Monoclinic SnGe2SiO8 from first principles

The starting structure is that of GeO2 (Pbcn), with 1/4 of the Ge replaced by Si and 1/4 of the Ge replaced by Sn in one ordered arrangement.

How was it computed?
VASP relaxed the cell in PBEsol, with PBE PAW potentials (O, Si, Ge_d, Sn_d), a 520 eV cutoff, Gaussian smearing of 0.02 eV. That geometry also served for the hybrid PBE0@PBE (GPAW). A copy was also relaxed with the machine-learned potential SevenNet-l3i5.

Computing times, on virtual CPUs of a shared server
Method | k-points | One run
PBEsol (VASP) | 6×5×5 | not given
LAK (VASP) | 6×5×5 | not given
PBE0@PBE (GPAW) | 3×3×3 | 2.8 min on 2 CPUs
SevenNet-l3i5 | n/a | 1.5 s on 1 CPU
One run is the wall time to compute the 12-atom cell from scratch, at fixed geometry with those k-points, plus any analysis of its bands, orbitals and charges, which differs between methods.

What does the calculation predict?
Property | Method and value
Band gap (eV) | PBEsol gives 2.18, PBE0@PBE gives 4.79
Formation energy (eV/atom) | PBEsol gives −1.949, SevenNet-l3i5 gives −1.761
Volume per atom (Å³) | PBEsol gives 9.50, SevenNet-l3i5 gives 9.76
Bulk modulus (GPa) | SevenNet-l3i5 gives 217
Harmonic-mean electron mass (m_e) | PBEsol gives 0.242

In PBEsol the gap is nearly direct; the valence edge is mainly O p; the conduction edge is mainly O s and Ge s.

What is known of its stability?
At 0 K, SevenNet-l3i5 finds no imaginary vibration at the zone centre.

Where are the atoms?
The crystal is monoclinic (P2). Its primitive cell in extended XYZ format, in Å:
12
Lattice="4.3716 0 -0.0286 0 5.377 0 -0.0317 0 4.8504" pbc="T T T"
O 3.249 0.647 4.011
O 1.156 2.01 3.339
O 3.184 2.01 1.483
O 1.091 0.647 0.811
O 3.457 4.831 1.533
O 1.155 3.226 0.697
O 3.185 3.226 4.125
O 0.883 4.831 3.288
Si 2.186 1.817 -0.014
Ge 0 4.558 0
Ge -0.016 0.891 2.425
Sn 2.17 3.57 2.411